Relaxed structures: SnHfSe4

In SnHfSe4, every Sn atom was replaced by Si or Zr. Each began in the structure of SnHfSe4, and the atoms and the lattice relaxed within its symmetry.

ZrHfSe4 (Cmmm), unstable to distortion according to a learned potential, relaxed in PBE (VASP):
{"group": "Cmmm", "cell": {"a": 9.132, "b": 9.143, "c": 3.828}, "sites": [["Hf", "2c", 0, 0.5, 0.5], ["Se", "4h", 0.2009, 0, 0.5], ["Se", "4i", 0, 0.3025, 0], ["Zr", "2a", 0, 0, 0]]}
